Relaxed structures from a DFT study of interstitial Al in Ga2O3 (R-3c)

They can include metastable forms and reference structures, such as a clean host or a free molecule. Learned potentials proposed many of the starting structures, and made any amorphous part.

A periodic cell (1 Al, 32 Ga and 48 O atoms, charge +2, net moment 1 μB), relaxed in HSE06:
81
Lattice="-4.9855 -8.6352 0 -9.971 0 0 -4.9855 -2.8784 -8.9624" pbc="T T T"
Ga -14.975 -8.639 -8.68
Ga -12.466 -4.289 -8.68
Ga -7.516 -4.29 -8.68
Ga -9.989 -8.615 -8.416
O -6.557 -5.792 -7.952
O -14.155 -7.057 -7.95
O -14.243 -4.365 -7.948
O -13.987 -10.053 -7.835
O -8.976 -10.05 -7.776
O -11.737 -8.778 -7.774
O -16.675 -8.718 -7.786
O -9.256 -7.02 -7.773
O -11.544 -5.723 -7.789
O -9.233 -4.437 -7.832
O -6.736 -2.774 -7.786
O -11.736 -2.725 -7.832
Ga -12.477 -7.197 -7.01
Ga -7.515 -7.174 -7.01
Ga -9.99 -2.861 -7.037
Ga -4.991 -2.845 -7.011
Ga -14.976 -5.738 -6.874
Ga -17.462 -10.061 -6.396
Ga -12.489 -10.061 -6.396
Ga -9.989 -5.733 -6.396
O -15.738 -10.21 -5.593
O -10.739 -10.226 -5.58
O -13.238 -8.459 -5.569
O -8.226 -8.468 -5.58
O -11.003 -7.165 -5.578
O -15.784 -7.062 -5.557
O -8.226 -5.887 -5.57
O -13.424 -5.78 -5.56
O -5.747 -4.381 -5.559
O -10.725 -4.169 -5.593
O -13.489 -2.875 -5.566
O -8.491 -2.844 -5.59
Ga -14.979 -8.678 -4.803
Ga -9.99 -8.618 -4.768
Ga -12.43 -4.273 -4.802
Ga -7.547 -4.269 -4.801
Al -5.004 -5.739 -4.471
Ga -9.99 -2.861 -4.175
Ga -12.433 -7.21 -4.141
Ga -7.55 -7.206 -4.14
Ga -5.002 -2.8 -4.139
O -11.489 -8.635 -3.353
O -6.491 -8.604 -3.377
O -14.233 -7.097 -3.384
O -6.556 -5.699 -3.384
O -11.754 -5.592 -3.373
O -4.196 -4.417 -3.386
O -8.977 -4.315 -3.364
O -11.754 -3.011 -3.362
O -6.742 -3.02 -3.373
O -9.241 -1.254 -3.362
O -9.255 -7.31 -3.35
O -4.242 -1.269 -3.349
Ga -9.991 -5.746 -2.547
Ga -7.491 -1.418 -2.547
Ga -2.518 -1.419 -2.547
Ga -5.004 -5.742 -2.069
Ga -14.989 -8.635 -1.931
Ga -9.99 -8.618 -1.906
Ga -12.464 -4.305 -1.932
Ga -7.503 -4.283 -1.932
O -13.244 -8.705 -1.157
O -8.436 -5.757 -1.154
O -10.724 -4.459 -1.17
O -3.306 -2.762 -1.157
O -8.243 -2.701 -1.169
O -11.005 -1.429 -1.167
O -8.244 -8.755 -1.111
O -10.747 -7.042 -1.11
O -5.993 -1.426 -1.108
O -5.737 -7.115 -0.996
O -13.423 -5.687 -0.99
O -5.825 -4.423 -0.993
Ga -9.991 -2.864 -0.526
Ga -12.465 -7.19 -0.263
Ga -7.514 -7.191 -0.263
Ga -5.005 -2.84 -0.262

A periodic cell (1 Al, 32 Ga and 48 O atoms, charge +2, net moment 1 μB), relaxed in HSE06:
81
Lattice="-4.9855 -8.6352 0 -9.971 0 0 -4.9855 -2.8784 -8.9624" pbc="T T T"
Ga -14.959 -8.645 -8.68
Ga -12.48 -4.328 -8.673
Ga -7.499 -4.32 -8.629
Ga -9.968 -8.636 -8.544
O -13.973 -10.052 -7.853
O -14.221 -7.073 -7.854
O -11.504 -5.755 -7.881
O -6.524 -5.783 -7.859
O -11.692 -2.755 -7.876
O -8.961 -10.078 -7.834
O -16.676 -8.762 -7.839
O -11.726 -8.745 -7.846
O -9.231 -7.054 -7.847
O -14.227 -4.455 -7.824
O -9.231 -4.433 -7.845
O -6.725 -2.762 -7.774
Ga -4.97 -2.871 -7.113
Ga -12.498 -7.172 -7.027
Ga -7.497 -7.206 -7.031
Ga -9.977 -2.844 -7.048
Ga -17.404 -10.031 -6.473
Ga -14.995 -5.81 -6.477
Ga -10.022 -5.72 -6.51
Ga -12.453 -10.022 -6.437
O -10.658 -10.037 -5.684
O -13.375 -2.896 -5.693
O -15.733 -10.193 -5.585
O -13.223 -8.492 -5.596
O -8.231 -8.491 -5.614
O -15.944 -7.217 -5.584
O -11.009 -7.102 -5.64
O -13.274 -5.884 -5.612
O -8.3 -5.927 -5.635
O -5.923 -4.333 -5.576
O -10.73 -4.171 -5.618
O -8.52 -2.779 -5.648
Ga -7.828 -4.3 -4.956
Ga -14.946 -8.65 -4.768
Ga -9.961 -8.363 -4.799
Ga -12.438 -4.38 -4.799
Ga -4.627 -2.288 -4.405
Ga -12.483 -7.212 -4.177
Ga -7.414 -7.219 -4.179
Ga -10.068 -2.849 -4.167
Al -5.606 -4.281 -3.834
O -11.437 -8.642 -3.393
O -9.166 -7.22 -3.395
O -11.712 -5.646 -3.374
O -9.046 -4.324 -3.413
O -11.796 -3.026 -3.37
O -9.036 -9.659 -3.31
O -6.446 -8.639 -3.326
O -14.15 -7.434 -3.31
O -6.568 -5.687 -3.297
O -4.001 -4.612 -3.291
O -6.864 -3.134 -3.331
O -9.202 -1.363 -3.344
Ga -9.992 -5.745 -2.557
Ga -7.444 -1.454 -2.549
Ga -2.425 -1.423 -2.45
Ga -4.866 -6.043 -2.258
Ga -14.916 -8.753 -1.927
Ga -9.944 -8.618 -1.909
Ga -12.469 -4.346 -1.924
Ga -7.54 -4.318 -1.852
O -5.949 -1.468 -1.185
O -13.19 -8.803 -1.111
O -8.215 -8.765 -1.055
O -10.714 -7.074 -1.136
O -8.455 -5.774 -1.131
O -10.725 -4.466 -1.143
O -5.745 -4.492 -1.128
O -8.263 -2.752 -1.092
O -3.265 -2.772 -1.141
O -10.955 -1.478 -1.092
O -5.702 -7.191 -1.007
O -13.396 -5.785 -1.02
Ga -12.424 -7.24 -0.29
Ga -7.483 -7.198 -0.275
Ga -9.991 -2.914 -0.294
Ga -4.996 -2.904 -0.349

A periodic cell (1 Al, 32 Ga and 48 O atoms, charge +2, net moment 1 μB), relaxed in DD-RSH-CAM:
81
Lattice="-4.9855 -8.6352 0 -9.971 0 0 -4.9855 -2.8784 -8.9624" pbc="T T T"
Ga -14.959 -8.643 -8.686
Ga -12.482 -4.329 -8.677
Ga -9.969 -8.63 -8.556
Ga -7.5 -4.319 -8.633
O -13.973 -10.051 -7.856
O -11.505 -5.752 -7.875
O -6.523 -5.779 -7.855
O -11.689 -2.751 -7.881
O -8.959 -10.07 -7.839
O -16.675 -8.761 -7.838
O -11.726 -8.746 -7.844
O -14.225 -7.072 -7.848
O -9.229 -7.056 -7.844
O -14.228 -4.45 -7.82
O -9.23 -4.433 -7.845
O -6.72 -2.761 -7.777
Ga -4.962 -2.86 -7.127
Ga -12.5 -7.171 -7.019
Ga -7.498 -7.203 -7.023
Ga -9.974 -2.844 -7.043
Ga -17.397 -10.026 -6.485
Ga -14.999 -5.806 -6.473
Ga -10.023 -5.719 -6.516
Ga -12.454 -10.021 -6.445
O -10.658 -10.032 -5.682
O -13.368 -2.887 -5.696
O -8.516 -2.785 -5.654
O -15.728 -10.193 -5.587
O -13.223 -8.493 -5.596
O -8.23 -8.489 -5.614
O -15.944 -7.219 -5.581
O -11.008 -7.102 -5.64
O -13.274 -5.883 -5.611
O -8.303 -5.924 -5.642
O -5.926 -4.343 -5.555
O -10.734 -4.169 -5.623
Ga -7.829 -4.305 -4.944
Ga -14.945 -8.652 -4.761
Ga -9.958 -8.354 -4.792
Ga -12.434 -4.383 -4.796
Ga -4.613 -2.277 -4.429
Ga -12.486 -7.214 -4.183
Ga -7.407 -7.22 -4.183
Ga -10.072 -2.851 -4.176
Al -5.61 -4.271 -3.824
O -11.437 -8.64 -3.392
O -9.165 -7.218 -3.4
O -11.714 -5.648 -3.377
O -9.059 -4.327 -3.421
O -11.8 -3.027 -3.373
O -9.037 -9.664 -3.303
O -6.445 -8.645 -3.326
O -14.149 -7.443 -3.31
O -6.558 -5.687 -3.298
O -4.01 -4.62 -3.283
O -6.876 -3.15 -3.31
O -9.202 -1.369 -3.343
Ga -9.994 -5.744 -2.555
Ga -7.446 -1.457 -2.54
Ga -2.427 -1.424 -2.444
Ga -4.867 -6.045 -2.266
Ga -14.917 -8.756 -1.936
Ga -9.945 -8.624 -1.914
Ga -12.471 -4.349 -1.932
Ga -7.534 -4.316 -1.847
O -5.951 -1.473 -1.185
O -13.191 -8.808 -1.109
O -8.213 -8.765 -1.055
O -10.711 -7.076 -1.138
O -8.455 -5.77 -1.131
O -10.729 -4.467 -1.141
O -5.744 -4.49 -1.113
O -8.266 -2.754 -1.082
O -3.265 -2.775 -1.14
O -10.954 -1.48 -1.095
O -5.706 -7.187 -1.018
O -13.397 -5.793 -1.032
Ga -12.422 -7.239 -0.291
Ga -7.484 -7.196 -0.272
Ga -9.994 -2.916 -0.285
Ga -4.994 -2.904 -0.341

A periodic cell (1 Al, 32 Ga and 48 O atoms, charge +2, net moment 1 μB), relaxed in DD-RSH-CAM:
81
Lattice="-4.9855 -8.6352 0 -9.971 0 0 -4.9855 -2.8784 -8.9624" pbc="T T T"
Ga -14.975 -8.639 -8.682
Ga -12.466 -4.289 -8.682
Ga -7.516 -4.29 -8.682
Ga -9.989 -8.615 -8.426
O -14.161 -7.057 -7.941
O -6.554 -5.787 -7.943
O -14.24 -4.37 -7.938
O -13.986 -10.055 -7.836
O -8.976 -10.047 -7.776
O -11.734 -8.779 -7.774
O -16.679 -8.714 -7.789
O -9.259 -7.023 -7.773
O -11.544 -5.727 -7.793
O -9.235 -4.438 -7.834
O -6.732 -2.772 -7.791
O -11.735 -2.723 -7.834
Ga -12.478 -7.201 -7.009
Ga -7.52 -7.171 -7.008
Ga -9.99 -2.861 -7.033
Ga -4.986 -2.842 -7.009
Ga -14.976 -5.738 -6.869
Ga -17.461 -10.058 -6.402
Ga -12.487 -10.064 -6.402
Ga -9.993 -5.734 -6.402
O -15.736 -10.206 -5.594
O -10.738 -10.227 -5.58
O -13.237 -8.462 -5.57
O -8.226 -8.466 -5.58
O -11.006 -7.166 -5.578
O -15.779 -7.057 -5.552
O -8.229 -5.886 -5.57
O -13.43 -5.778 -5.554
O -5.744 -4.388 -5.554
O -10.729 -4.17 -5.594
O -13.487 -2.872 -5.566
O -8.489 -2.848 -5.59
Ga -14.976 -8.677 -4.797
Ga -9.99 -8.618 -4.76
Ga -12.432 -4.271 -4.796
Ga -7.547 -4.273 -4.795
Al -5.004 -5.739 -4.471
Ga -9.99 -2.861 -4.183
Ga -12.433 -7.207 -4.147
Ga -7.548 -7.208 -4.147
Ga -5.004 -2.802 -4.145
O -11.491 -8.632 -3.352
O -6.493 -8.607 -3.376
O -14.236 -7.09 -3.39
O -6.55 -5.701 -3.389
O -11.751 -5.593 -3.372
O -4.201 -4.422 -3.391
O -8.975 -4.314 -3.364
O -11.754 -3.013 -3.362
O -6.743 -3.017 -3.372
O -9.243 -1.252 -3.362
O -9.251 -7.31 -3.349
O -4.244 -1.273 -3.348
Ga -9.987 -5.745 -2.541
Ga -7.493 -1.415 -2.54
Ga -2.519 -1.421 -2.54
Ga -5.004 -5.742 -2.074
Ga -14.994 -8.638 -1.933
Ga -9.99 -8.618 -1.91
Ga -12.46 -4.308 -1.934
Ga -7.502 -4.278 -1.933
O -13.248 -8.707 -1.152
O -10.721 -4.457 -1.169
O -3.301 -2.765 -1.153
O -8.246 -2.7 -1.168
O -11.004 -1.433 -1.166
O -8.245 -8.757 -1.109
O -10.745 -7.042 -1.109
O -8.435 -5.752 -1.149
O -5.995 -1.425 -1.106
O -5.74 -7.11 -1.005
O -13.426 -5.693 -1
O -5.819 -4.423 -1.002
Ga -9.991 -2.864 -0.517
Ga -12.465 -7.19 -0.261
Ga -7.514 -7.191 -0.261
Ga -5.005 -2.84 -0.261

A periodic cell (32 Ga and 48 O atoms), relaxed in HSE06:
80
Lattice="-4.9855 -8.6352 0 -9.971 0 0 -4.9855 -2.8784 -8.9624" pbc="T T T"
Ga -14.957 -8.635 -8.665
Ga -9.971 -8.635 -8.665
Ga -12.464 -4.317 -8.665
Ga -7.478 -4.317 -8.665
O -13.978 -10.074 -7.842
O -8.993 -10.074 -7.842
O -16.691 -8.761 -7.842
O -11.706 -8.761 -7.842
O -14.2 -7.067 -7.842
O -9.215 -7.067 -7.842
O -11.485 -5.756 -7.842
O -6.5 -5.756 -7.842
O -14.198 -4.443 -7.842
O -9.213 -4.443 -7.842
O -11.707 -2.749 -7.842
O -6.722 -2.749 -7.842
Ga -12.464 -7.195 -7.018
Ga -7.478 -7.195 -7.018
Ga -9.971 -2.878 -7.018
Ga -4.986 -2.878 -7.018
Ga -17.449 -10.075 -6.425
Ga -12.464 -10.075 -6.425
Ga -14.956 -5.757 -6.425
Ga -9.971 -5.757 -6.425
O -15.713 -10.203 -5.602
O -10.728 -10.203 -5.602
O -13.222 -8.51 -5.602
O -8.236 -8.51 -5.602
O -15.935 -7.197 -5.601
O -10.95 -7.197 -5.601
O -13.22 -5.886 -5.602
O -8.235 -5.886 -5.602
O -10.729 -4.192 -5.602
O -5.744 -4.192 -5.602
O -13.442 -2.879 -5.601
O -8.457 -2.879 -5.601
Ga -14.956 -8.636 -4.778
Ga -9.971 -8.636 -4.778
Ga -12.464 -4.318 -4.778
Ga -7.478 -4.318 -4.778
Ga -12.464 -7.196 -4.184
Ga -7.479 -7.196 -4.184
Ga -9.971 -2.878 -4.184
Ga -4.986 -2.878 -4.184
O -11.485 -8.634 -3.361
O -6.5 -8.634 -3.361
O -14.198 -7.321 -3.36
O -9.213 -7.322 -3.36
O -11.707 -5.628 -3.36
O -6.722 -5.628 -3.36
O -8.993 -4.317 -3.361
O -4.007 -4.317 -3.361
O -11.706 -3.004 -3.36
O -6.72 -3.004 -3.361
O -9.215 -1.31 -3.36
O -4.229 -1.31 -3.36
Ga -9.971 -5.756 -2.537
Ga -4.986 -5.756 -2.537
Ga -7.478 -1.439 -2.537
Ga -2.493 -1.439 -2.537
Ga -14.956 -8.636 -1.944
Ga -9.971 -8.636 -1.944
Ga -12.464 -4.318 -1.944
Ga -7.478 -4.318 -1.944
O -13.22 -8.764 -1.121
O -8.235 -8.764 -1.121
O -10.729 -7.07 -1.121
O -5.744 -7.07 -1.121
O -13.442 -5.757 -1.12
O -8.457 -5.757 -1.12
O -10.727 -4.447 -1.121
O -5.742 -4.447 -1.121
O -8.236 -2.753 -1.121
O -3.251 -2.753 -1.121
O -10.95 -1.44 -1.12
O -5.964 -1.44 -1.12
Ga -12.464 -7.196 -0.297
Ga -7.478 -7.196 -0.297
Ga -9.971 -2.879 -0.297
Ga -4.985 -2.879 -0.297

A periodic cell (1 Al, 32 Ga and 48 O atoms, charge +3), relaxed in HSE06:
81
Lattice="-4.9855 -8.6352 0 -9.971 0 0 -4.9855 -2.8784 -8.9624" pbc="T T T"
Ga -14.975 -8.639 -8.678
Ga -12.466 -4.289 -8.678
Ga -7.515 -4.29 -8.678
Ga -9.988 -8.614 -8.413
O -14.152 -7.056 -7.951
O -6.558 -5.792 -7.951
O -14.245 -4.363 -7.949
O -13.986 -10.052 -7.834
O -8.977 -10.047 -7.775
O -11.734 -8.777 -7.774
O -16.673 -8.716 -7.785
O -9.255 -7.023 -7.773
O -11.544 -5.721 -7.787
O -9.232 -4.437 -7.833
O -6.736 -2.774 -7.786
O -11.735 -2.725 -7.833
Ga -12.475 -7.197 -7.015
Ga -7.515 -7.175 -7.013
Ga -9.99 -2.861 -7.041
Ga -4.991 -2.842 -7.016
Ga -14.974 -5.737 -6.874
Ga -17.463 -10.061 -6.395
Ga -12.489 -10.059 -6.395
Ga -9.987 -5.734 -6.395
O -15.74 -10.21 -5.594
O -10.741 -10.226 -5.578
O -13.241 -8.455 -5.569
O -8.225 -8.469 -5.576
O -11.005 -7.164 -5.577
O -15.788 -7.063 -5.558
O -8.223 -5.886 -5.569
O -13.423 -5.782 -5.558
O -5.745 -4.378 -5.555
O -10.723 -4.171 -5.594
O -13.492 -2.878 -5.568
O -8.491 -2.842 -5.591
Ga -14.98 -8.678 -4.807
Ga -9.991 -8.619 -4.766
Ga -12.427 -4.272 -4.808
Ga -7.548 -4.267 -4.806
Al -5.004 -5.739 -4.471
Ga -9.989 -2.861 -4.176
Ga -12.432 -7.212 -4.136
Ga -7.553 -7.207 -4.135
Ga -5 -2.8 -4.135
O -11.489 -8.637 -3.351
O -6.488 -8.601 -3.376
O -14.235 -7.1 -3.387
O -6.557 -5.697 -3.386
O -11.758 -5.592 -3.374
O -4.192 -4.416 -3.385
O -8.975 -4.315 -3.366
O -11.755 -3.01 -3.366
O -6.739 -3.024 -3.373
O -9.239 -1.253 -3.365
O -9.258 -7.308 -3.35
O -4.24 -1.27 -3.349
Ga -9.992 -5.745 -2.548
Ga -7.491 -1.42 -2.548
Ga -2.517 -1.418 -2.548
Ga -5.006 -5.744 -2.068
Ga -14.99 -8.638 -1.926
Ga -9.99 -8.618 -1.902
Ga -12.465 -4.305 -1.929
Ga -7.504 -4.281 -1.927
O -13.245 -8.704 -1.157
O -8.436 -5.758 -1.156
O -10.724 -4.457 -1.17
O -3.307 -2.763 -1.158
O -8.246 -2.702 -1.169
O -11.004 -1.433 -1.168
O -8.244 -8.754 -1.11
O -10.748 -7.043 -1.109
O -5.994 -1.427 -1.11
O -5.737 -7.117 -0.995
O -13.422 -5.687 -0.991
O -5.828 -4.423 -0.991
Ga -9.992 -2.865 -0.529
Ga -12.465 -7.189 -0.264
Ga -7.514 -7.19 -0.264
Ga -5.006 -2.84 -0.264

A periodic cell (1 Al, 32 Ga and 48 O atoms, charge +2, atomic moments summing to 0.8 μB), relaxed in HSE06:
81
Lattice="-4.9855 -8.6352 0 -9.971 0 0 -4.9855 -2.8784 -8.9624" pbc="T T T"
Ga -14.974 -8.639 -8.679
Ga -12.466 -4.288 -8.679
Ga -7.516 -4.29 -8.679
Ga -9.99 -8.615 -8.412
O -14.154 -7.057 -7.951
O -6.558 -5.793 -7.954
O -14.244 -4.364 -7.949
O -13.989 -10.053 -7.835
O -8.976 -10.05 -7.775
O -11.738 -8.777 -7.773
O -16.673 -8.717 -7.785
O -9.256 -7.02 -7.772
O -11.545 -5.721 -7.788
O -9.232 -4.436 -7.832
O -6.736 -2.776 -7.786
O -11.735 -2.726 -7.832
Ga -12.478 -7.195 -7.012
Ga -7.515 -7.174 -7.012
Ga -9.99 -2.861 -7.038
Ga -4.992 -2.845 -7.012
Ga -14.976 -5.738 -6.876
Ga -17.461 -10.062 -6.393
Ga -12.49 -10.061 -6.393
Ga -9.988 -5.732 -6.393
O -15.738 -10.21 -5.592
O -10.74 -10.225 -5.581
O -13.24 -8.458 -5.569
O -8.226 -8.469 -5.58
O -11.003 -7.164 -5.578
O -15.784 -7.062 -5.558
O -8.225 -5.885 -5.57
O -13.423 -5.78 -5.56
O -5.746 -4.381 -5.56
O -10.724 -4.171 -5.591
O -13.488 -2.877 -5.565
O -8.49 -2.843 -5.588
Ga -14.979 -8.679 -4.805
Ga -9.99 -8.618 -4.771
Ga -12.428 -4.273 -4.804
Ga -7.547 -4.268 -4.803
Al -5.004 -5.739 -4.471
Ga -9.99 -2.861 -4.171
Ga -12.433 -7.211 -4.139
Ga -7.552 -7.206 -4.138
Ga -5.001 -2.8 -4.137
O -11.49 -8.636 -3.354
O -6.492 -8.603 -3.378
O -9.256 -7.309 -3.351
O -14.234 -7.097 -3.383
O -6.556 -5.699 -3.383
O -11.756 -5.594 -3.372
O -4.196 -4.417 -3.385
O -8.977 -4.315 -3.365
O -11.754 -3.01 -3.362
O -6.74 -3.021 -3.373
O -9.24 -1.254 -3.362
O -4.241 -1.269 -3.35
Ga -9.992 -5.747 -2.55
Ga -7.49 -1.419 -2.55
Ga -2.519 -1.417 -2.55
Ga -5.003 -5.742 -2.067
Ga -14.989 -8.635 -1.93
Ga -9.99 -8.618 -1.905
Ga -12.466 -4.305 -1.93
Ga -7.502 -4.284 -1.93
O -13.244 -8.703 -1.157
O -8.435 -5.758 -1.154
O -10.724 -4.459 -1.17
O -3.308 -2.763 -1.158
O -8.242 -2.702 -1.169
O -11.005 -1.43 -1.168
O -8.244 -8.753 -1.111
O -10.748 -7.044 -1.111
O -5.992 -1.426 -1.108
O -5.736 -7.116 -0.994
O -13.422 -5.687 -0.989
O -5.826 -4.423 -0.992
Ga -9.991 -2.864 -0.53
Ga -12.464 -7.189 -0.263
Ga -7.514 -7.191 -0.263
Ga -5.006 -2.84 -0.263

A periodic cell (1 Al, 32 Ga and 48 O atoms, charge +1), relaxed in HSE06:
81
Lattice="-4.9855 -8.6352 0 -9.971 0 0 -4.9855 -2.8784 -8.9624" pbc="T T T"
Ga -14.961 -8.649 -8.678
Ga -12.503 -4.331 -8.662
Ga -9.954 -8.648 -8.556
Ga -7.495 -4.307 -8.61
O -11.722 -8.738 -7.864
O -9.232 -7.052 -7.861
O -11.502 -5.751 -7.891
O -6.531 -5.785 -7.865
O -9.234 -4.434 -7.856
O -11.674 -2.762 -7.9
O -8.961 -10.093 -7.837
O -13.973 -10.049 -7.847
O -16.673 -8.765 -7.843
O -14.23 -7.081 -7.848
O -14.24 -4.447 -7.806
O -6.713 -2.755 -7.76
Ga -12.497 -7.172 -7.04
Ga -7.499 -7.203 -7.037
Ga -4.968 -2.869 -7
Ga -9.97 -2.847 -7.047
Ga -17.403 -10.029 -6.477
Ga -10.016 -5.711 -6.505
Ga -12.43 -10.033 -6.414
Ga -15.003 -5.796 -6.449
O -10.638 -10.014 -5.691
O -11.003 -7.103 -5.655
O -8.292 -5.906 -5.65
O -13.345 -2.865 -5.704
O -8.517 -2.798 -5.651
O -15.728 -10.192 -5.589
O -13.215 -8.501 -5.6
O -8.214 -8.463 -5.645
O -15.935 -7.22 -5.584
O -13.263 -5.896 -5.632
O -5.915 -4.334 -5.568
O -10.753 -4.169 -5.634
Ga -7.799 -4.304 -4.903
Ga -14.94 -8.656 -4.766
Ga -9.944 -8.367 -4.827
Ga -12.474 -4.368 -4.81
Ga -4.585 -2.269 -4.266
Ga -12.476 -7.211 -4.182
Ga -7.41 -7.201 -4.174
Ga -10.08 -2.868 -4.173
Al -5.552 -4.154 -3.783
O -11.43 -8.648 -3.402
O -9.17 -7.167 -3.423
O -11.705 -5.659 -3.389
O -9.116 -4.344 -3.421
O -11.816 -3.024 -3.374
O -8.948 -9.507 -3.349
O -6.429 -8.625 -3.321
O -14.134 -7.48 -3.314
O -6.565 -5.654 -3.322
O -3.973 -4.763 -3.297
O -7.008 -3.186 -3.32
O -9.212 -1.383 -3.343
Ga -10.017 -5.744 -2.558
Ga -7.439 -1.472 -2.57
Ga -2.413 -1.415 -2.445
Ga -4.894 -6.074 -2.298
Ga -14.906 -8.766 -1.922
Ga -9.936 -8.615 -1.926
Ga -12.503 -4.367 -1.943
Ga -7.559 -4.327 -1.851
O -3.271 -2.772 -1.158
O -5.941 -1.477 -1.218
O -13.186 -8.82 -1.113
O -10.717 -7.081 -1.143
O -8.462 -5.779 -1.124
O -10.753 -4.471 -1.137
O -5.749 -4.483 -1.146
O -8.278 -2.761 -1.064
O -10.957 -1.479 -1.086
O -8.212 -8.76 -1.035
O -5.71 -7.197 -1.019
O -13.412 -5.808 -1.014
Ga -5 -2.904 -0.363
Ga -12.431 -7.251 -0.291
Ga -7.479 -7.195 -0.257
Ga -10.003 -2.923 -0.28

A periodic cell (1 Al, 32 Ga and 48 O atoms, charge +2, atomic moments summing to 0.8 μB), relaxed in HSE06:
81
Lattice="-4.9855 -8.6352 0 -9.971 0 0 -4.9855 -2.8784 -8.9624" pbc="T T T"
Ga -14.959 -8.645 -8.677
Ga -12.48 -4.328 -8.671
Ga -7.499 -4.32 -8.626
Ga -9.968 -8.636 -8.54
O -13.974 -10.051 -7.853
O -14.221 -7.074 -7.856
O -11.504 -5.756 -7.882
O -6.525 -5.784 -7.861
O -11.691 -2.756 -7.877
O -8.961 -10.08 -7.834
O -16.676 -8.762 -7.839
O -11.727 -8.745 -7.847
O -9.23 -7.054 -7.848
O -14.227 -4.456 -7.825
O -9.23 -4.433 -7.844
O -6.726 -2.762 -7.774
Ga -4.971 -2.873 -7.113
Ga -12.499 -7.172 -7.03
Ga -7.496 -7.207 -7.034
Ga -9.977 -2.843 -7.049
Ga -17.405 -10.032 -6.47
Ga -14.995 -5.811 -6.476
Ga -10.022 -5.72 -6.507
Ga -12.452 -10.022 -6.433
O -10.657 -10.039 -5.684
O -13.377 -2.897 -5.691
O -15.735 -10.193 -5.584
O -13.223 -8.492 -5.597
O -8.232 -8.492 -5.615
O -15.944 -7.216 -5.585
O -11.01 -7.102 -5.64
O -13.275 -5.883 -5.613
O -8.298 -5.927 -5.635
O -5.922 -4.33 -5.581
O -10.729 -4.171 -5.617
O -8.52 -2.778 -5.647
Ga -7.827 -4.299 -4.961
Ga -14.946 -8.65 -4.771
Ga -9.961 -8.365 -4.802
Ga -12.438 -4.38 -4.801
Ga -4.63 -2.291 -4.4
Ga -12.484 -7.211 -4.174
Ga -7.415 -7.219 -4.176
Ga -10.067 -2.849 -4.164
Al -5.606 -4.282 -3.837
O -11.437 -8.642 -3.394
O -9.167 -7.222 -3.393
O -11.711 -5.646 -3.373
O -9.044 -4.325 -3.413
O -11.797 -3.025 -3.37
O -9.038 -9.661 -3.31
O -6.446 -8.639 -3.325
O -14.151 -7.433 -3.31
O -6.569 -5.686 -3.299
O -3.999 -4.61 -3.291
O -6.862 -3.131 -3.336
O -9.201 -1.363 -3.344
Ga -9.992 -5.746 -2.56
Ga -7.443 -1.453 -2.553
Ga -2.425 -1.423 -2.452
Ga -4.866 -6.043 -2.257
Ga -14.916 -8.753 -1.924
Ga -9.944 -8.618 -1.907
Ga -12.468 -4.345 -1.921
Ga -7.54 -4.319 -1.851
O -5.949 -1.469 -1.184
O -13.19 -8.802 -1.11
O -8.215 -8.765 -1.054
O -10.714 -7.074 -1.135
O -8.455 -5.774 -1.131
O -10.725 -4.467 -1.143
O -5.746 -4.493 -1.127
O -8.262 -2.752 -1.093
O -3.264 -2.771 -1.139
O -10.955 -1.478 -1.09
O -5.701 -7.192 -1.004
O -13.395 -5.783 -1.018
Ga -4.996 -2.904 -0.35
Ga -12.425 -7.239 -0.293
Ga -7.483 -7.198 -0.277
Ga -9.99 -2.914 -0.298

A periodic cell (32 Ga and 48 O atoms), relaxed in DD-RSH-CAM:
80
Lattice="-4.9855 -8.6352 0 -9.971 0 0 -4.9855 -2.8784 -8.9624" pbc="T T T"
Ga -14.957 -8.636 -8.667
Ga -9.972 -8.636 -8.667
Ga -12.464 -4.318 -8.667
Ga -7.479 -4.319 -8.667
O -13.977 -10.075 -7.841
O -8.992 -10.076 -7.841
O -16.692 -8.758 -7.84
O -11.706 -8.758 -7.84
O -14.199 -7.067 -7.842
O -9.214 -7.067 -7.842
O -11.484 -5.758 -7.841
O -6.499 -5.758 -7.841
O -14.199 -4.441 -7.84
O -9.214 -4.441 -7.84
O -11.706 -2.749 -7.842
O -6.721 -2.749 -7.842
Ga -12.465 -7.195 -7.014
Ga -7.48 -7.195 -7.014
Ga -9.972 -2.877 -7.014
Ga -4.987 -2.877 -7.014
Ga -17.448 -10.075 -6.43
Ga -12.463 -10.075 -6.43
Ga -14.955 -5.758 -6.43
Ga -9.97 -5.758 -6.43
O -15.714 -10.203 -5.601
O -10.728 -10.203 -5.601
O -13.221 -8.512 -5.603
O -8.236 -8.512 -5.603
O -15.936 -7.195 -5.602
O -10.951 -7.195 -5.602
O -13.221 -5.886 -5.601
O -8.236 -5.886 -5.601
O -10.728 -4.195 -5.603
O -5.743 -4.195 -5.603
O -13.443 -2.877 -5.602
O -8.458 -2.877 -5.602
Ga -14.956 -8.634 -4.777
Ga -9.97 -8.634 -4.777
Ga -12.463 -4.317 -4.777
Ga -7.478 -4.317 -4.777
Ga -12.464 -7.197 -4.186
Ga -7.479 -7.197 -4.185
Ga -9.972 -2.879 -4.185
Ga -4.986 -2.879 -4.186
O -11.484 -8.636 -3.36
O -6.499 -8.636 -3.36
O -14.199 -7.319 -3.359
O -9.214 -7.319 -3.359
O -11.707 -5.628 -3.361
O -6.721 -5.628 -3.361
O -8.992 -4.319 -3.36
O -4.006 -4.319 -3.36
O -11.706 -3.001 -3.359
O -6.721 -3.001 -3.359
O -9.214 -1.31 -3.361
O -4.228 -1.31 -3.361
Ga -9.972 -5.756 -2.533
Ga -4.987 -5.756 -2.532
Ga -7.479 -1.438 -2.533
Ga -2.494 -1.438 -2.533
Ga -14.955 -8.636 -1.949
Ga -9.97 -8.636 -1.949
Ga -12.463 -4.319 -1.949
Ga -7.477 -4.319 -1.949
O -13.221 -8.764 -1.12
O -8.236 -8.764 -1.12
O -10.728 -7.073 -1.122
O -5.743 -7.073 -1.122
O -13.443 -5.756 -1.121
O -8.458 -5.756 -1.121
O -10.728 -4.447 -1.12
O -5.743 -4.447 -1.12
O -8.236 -2.755 -1.122
O -3.25 -2.755 -1.122
O -10.951 -1.438 -1.121
O -5.965 -1.438 -1.121
Ga -12.463 -7.195 -0.296
Ga -7.478 -7.195 -0.296
Ga -9.97 -2.877 -0.296
Ga -4.985 -2.877 -0.296
